Trigonal ScLuO3 from first principles

This crystal was derived from GaAlO3 (R32; itself made from Al2O3 by substitution) by replacing Al by Lu, then replacing Ga by Sc.

Method
The geometry is from PBE (VASP, 520 eV cutoff) under symmetry constraints. Single-point runs followed with the hybrid r2SCANh (VASP) and r2SCAN (GPAW). Values from the machine-learned potential MACE-MPA-0+D3(BJ) follow a separate relaxation.

Computing times, on virtual CPUs of a shared server
Method | k-points | One run
PBE (VASP) | 6×6×6 | not given
r2SCAN (GPAW) | 6×6×6 | 26 min on 8 CPUs
r2SCANh (VASP) | 3×3×3 | not given
MACE-MPA-0+D3(BJ) | n/a | under 1 s on 1 CPU
One run is the wall time to compute the 10-atom cell from scratch, at fixed geometry with those k-points, plus any analysis of its bands, orbitals and charges, which differs between methods.

The r2SCANh k-mesh misses a band edge, which was reached by a step of 0.09 eV along the PBE bands. In PBE, the conduction edge lies off the points of symmetry and was only roughly located, which at times puts the electron mass 10% or more off.

Structure
The crystal is trigonal (R32). Its primitive cell in extended XYZ format, in Å:
10
Lattice="2.7685 1.5984 4.8894 -2.7685 1.5984 4.8894 0 -3.1968 4.8894" pbc="T T T"
O 1.189 1.598 4.889
O -0.856 -1.483 7.334
O 0.79 -1.829 4.889
O -1.979 0.23 4.889
O -0.856 1.483 7.334
O 1.713 0 7.334
Lu 0 0 5.754
Lu 0 0 8.914
Sc 0 0 13.123
Sc 0 0 1.545

Lu has 6 O at 2.17 to 2.33 Å; Sc has 6 O at 2.12 to 2.21 Å.

Properties
Property | Method and value
Band gap (eV) | PBE gives 4.29, r2SCANh gives 5.86, r2SCAN gives 4.83
Formation energy (eV/atom) | PBE gives −3.493, MACE-MPA-0+D3(BJ) gives −3.827
Volume per atom (Å³) | PBE gives 12.98, MACE-MPA-0+D3(BJ) gives 12.54
Bulk modulus (GPa) | MACE-MPA-0+D3(BJ) gives 168
Harmonic-mean electron mass (m_e) | PBE gives 2.760
Highest TO phonon at Γ (cm⁻¹) | PBE gives 602, MACE-MPA-0+D3(BJ) gives 616

In PBE the gap is indirect; the valence edge is mainly O p; the conduction edge is mainly Sc d.

Stability
At 0 K, PBE finds no imaginary vibration at the zone centre.